Relaxed structures: Rb2Cu2TiS4

In Rb2Cu2TiS4, one Ti atom in 4 was replaced by V, Ga or In. All runs used one cell of 36 atoms, in which the atoms and the lattice relaxed.

Rb2Cu2TiS4 (P42/mcm), relaxed in r2SCAN:
{"group": "P4_2/mcm", "cell": {"a": 5.591, "c": 13.291}, "sites": [["Cu", "4e", 0, 0.5, 0.25], ["Rb", "4i", 0.2611, 0.2611, 0], ["S", "8o", 0.2387, 0.2387, 0.3455], ["Ti", "2b", 0, 0, 0.25]]}

Rb2Cu2TiS4 (P42/mcm), relaxed in PBEsol:
{"group": "P4_2/mcm", "cell": {"a": 5.522, "c": 13.108}, "sites": [["Cu", "4e", 0, 0.5, 0.25], ["Rb", "4i", 0.2596, 0.2596, 0], ["S", "8o", 0.2411, 0.2411, 0.3462], ["Ti", "2b", 0, 0, 0.25]]}

Rb2Cu2TiS4 (P42/mcm), relaxed in r2SCAN+D3(BJ):
{"group": "P4_2/mcm", "cell": {"a": 5.545, "c": 13.128}, "sites": [["Cu", "4e", 0, 0.5, 0.25], ["Rb", "4i", 0.2617, 0.2617, 0], ["S", "8o", 0.24, 0.24, 0.3467], ["Ti", "2b", 0, 0, 0.25]]}

Rb2Cu2TiS4 (P42/mcm), relaxed in r2SCANh:
{"group": "P4_2/mcm", "cell": {"a": 5.6, "c": 13.27}, "sites": [["Cu", "4e", 0, 0.5, 0.25], ["Rb", "4i", 0.2617, 0.2617, 0], ["S", "8o", 0.2369, 0.2369, 0.3457], ["Ti", "2b", 0, 0, 0.25]]}

Rb2Cu2TiS4 (P42/mcm), relaxed in HSE06:
{"group": "P4_2/mcm", "cell": {"a": 5.651, "c": 13.334}, "sites": [["Cu", "4e", 0, 0.5, 0.25], ["Rb", "4i", 0.261, 0.261, 0], ["S", "8o", 0.2336, 0.2336, 0.3457], ["Ti", "2b", 0, 0, 0.25]]}

V substituting for Ti in Rb2Cu2TiS4 (P42/mcm), 1 in 4, spin-polarized, relaxed in r2SCAN:
{"group": "I-4m2", "cell": {"a": 7.899, "c": 26.532}, "sites": [["Cu", "8g", 0.2493, 0.2493, 0], ["Cu", "8h", 0.2499, 0.2501, 0.25], ["Rb", "8i", 0, 0.2598, 0.1245], ["Rb", "8i", 0, 0.2618, 0.6249], ["S", "8i", 0, 0.2369, 0.9534], ["S", "8i", 0, 0.2387, 0.4522], ["S", "8i", 0, 0.2387, 0.7978], ["S", "8i", 0, 0.2388, 0.2979], ["Ti", "2b", 0, 0, 0.5], ["Ti", "4e", 0, 0, 0.2501], ["V", "2a", 0, 0, 0]]}

V substituting for Ti in Rb2Cu2TiS4 (P42/mcm), 1 in 4, spin-polarized, relaxed in PBEsol:
{"group": "I-4m2", "cell": {"a": 7.797, "c": 26.191}, "sites": [["Cu", "8g", 0.2492, 0.2492, 0], ["Cu", "8h", 0.25, 0.25, 0.25], ["Rb", "8i", 0, 0.2587, 0.1249], ["Rb", "8i", 0, 0.26, 0.625], ["S", "8i", 0, 0.2368, 0.9527], ["S", "8i", 0, 0.2412, 0.7983], ["S", "8i", 0, 0.2413, 0.2983], ["S", "8i", 0, 0.2416, 0.4519], ["Ti", "2b", 0, 0, 0.5], ["Ti", "4e", 0, 0, 0.25], ["V", "2a", 0, 0, 0]]}

V substituting for Ti in Rb2Cu2TiS4 (P42/mcm), 1 in 4, spin-polarized, relaxed in r2SCANh:
{"group": "I-4m2", "cell": {"a": 7.914, "c": 26.487}, "sites": [["Cu", "8g", 0.2495, 0.2495, 0], ["Cu", "8h", 0.2499, 0.2501, 0.25], ["Rb", "8i", 0, 0.2605, 0.1245], ["Rb", "8i", 0, 0.2624, 0.6249], ["S", "8i", 0, 0.2352, 0.9533], ["S", "8i", 0, 0.2369, 0.452], ["S", "8i", 0, 0.237, 0.798], ["S", "8i", 0, 0.237, 0.298], ["Ti", "2b", 0, 0, 0.5], ["Ti", "4e", 0, 0, 0.25], ["V", "2a", 0, 0, 0]]}

V substituting for Ti in Rb2Cu2TiS4 (P42/mcm), 1 in 4, spin-polarized, relaxed in HSE06:
{"group": "I-4m2", "cell": {"a": 7.988, "c": 26.618}, "sites": [["Cu", "8g", 0.2497, 0.2497, 0], ["Cu", "8h", 0.2499, 0.2501, 0.25], ["Rb", "8i", 0, 0.2599, 0.1244], ["Rb", "8i", 0, 0.2612, 0.625], ["S", "8i", 0, 0.2318, 0.9534], ["S", "8i", 0, 0.2335, 0.452], ["S", "8i", 0, 0.2336, 0.298], ["S", "8i", 0, 0.2337, 0.798], ["Ti", "2b", 0, 0, 0.5], ["Ti", "4e", 0, 0, 0.25], ["V", "2a", 0, 0, 0]]}

Ga substituting for Ti in Rb2Cu2TiS4 (P42/mcm), 1 in 4, spin-polarized, relaxed in r2SCAN:
{"group": "I-4m2", "cell": {"a": 7.962, "c": 26.308}, "sites": [["Cu", "8g", 0.2443, 0.2443, 0.5], ["Cu", "8h", 0.2492, 0.2508, 0.25], ["Ga", "2a", 0, 0, 0], ["Rb", "8i", 0, 0.2569, 0.1227], ["Rb", "8i", 0, 0.2645, 0.6246], ["S", "8i", 0, 0.237, 0.4518], ["S", "8i", 0, 0.2379, 0.7974], ["S", "8i", 0, 0.2386, 0.298], ["S", "8i", 0, 0.2404, 0.9531], ["Ti", "2b", 0, 0, 0.5], ["Ti", "4e", 0, 0, 0.2504]]}

Ga substituting for Ti in Rb2Cu2TiS4 (P42/mcm), 1 in 4, spin-polarized, relaxed in PBEsol:
{"group": "I-4m2", "cell": {"a": 7.858, "c": 25.928}, "sites": [["Cu", "8g", 0.2449, 0.2449, 0.5], ["Cu", "8h", 0.2493, 0.2507, 0.25], ["Ga", "2a", 0, 0, 0], ["Rb", "8i", 0, 0.2554, 0.1225], ["Rb", "8i", 0, 0.2625, 0.6245], ["S", "8i", 0, 0.2397, 0.4514], ["S", "8i", 0, 0.2403, 0.7979], ["S", "8i", 0, 0.2413, 0.2983], ["S", "8i", 0, 0.2442, 0.9524], ["Ti", "2b", 0, 0, 0.5], ["Ti", "4e", 0, 0, 0.2504]]}

In substituting for Ti in Rb2Cu2TiS4 (P42/mcm), 1 in 4, spin-polarized, relaxed in r2SCAN:
{"group": "I-4m2", "cell": {"a": 7.947, "c": 26.672}, "sites": [["Cu", "8g", 0.2451, 0.2451, 0.5], ["Cu", "8h", 0.2492, 0.2508, 0.25], ["In", "2a", 0, 0, 0], ["Rb", "8i", 0, 0.2567, 0.1239], ["Rb", "8i", 0, 0.2604, 0.626], ["S", "8i", 0, 0.2365, 0.4519], ["S", "8i", 0, 0.2374, 0.797], ["S", "8i", 0, 0.2388, 0.2976], ["S", "8i", 0, 0.2593, 0.9504], ["Ti", "2b", 0, 0, 0.5], ["Ti", "4e", 0, 0, 0.2504]]}

In substituting for Ti in Rb2Cu2TiS4 (P42/mcm), 1 in 4, spin-polarized, relaxed in PBEsol:
{"group": "I-4m2", "cell": {"a": 7.829, "c": 26.396}, "sites": [["Cu", "8g", 0.246, 0.246, 0.5], ["Cu", "8h", 0.2495, 0.2505, 0.25], ["In", "2a", 0, 0, 0], ["Rb", "8i", 0, 0.2554, 0.1245], ["Rb", "8i", 0, 0.2574, 0.6267], ["S", "8i", 0, 0.2392, 0.4514], ["S", "8i", 0, 0.2402, 0.7975], ["S", "8i", 0, 0.2414, 0.2978], ["S", "8i", 0, 0.264, 0.9501], ["Ti", "2b", 0, 0, 0.5], ["Ti", "4e", 0, 0, 0.2503]]}

In substituting for Ti in Rb2Cu2TiS4 (P42/mcm), 1 in 4, spin-polarized, relaxed in r2SCAN+D3(BJ):
{"group": "I-4m2", "cell": {"a": 7.879, "c": 26.35}, "sites": [["Cu", "8g", 0.2457, 0.2457, 0.5], ["Cu", "8h", 0.2492, 0.2508, 0.25], ["In", "2a", 0, 0, 0], ["Rb", "8i", 0, 0.2575, 0.124], ["Rb", "8i", 0, 0.2603, 0.6262], ["S", "8i", 0, 0.238, 0.4513], ["S", "8i", 0, 0.2389, 0.7976], ["S", "8i", 0, 0.2404, 0.2982], ["S", "8i", 0, 0.2607, 0.9497], ["Ti", "2b", 0, 0, 0.5], ["Ti", "4e", 0, 0, 0.2504]]}
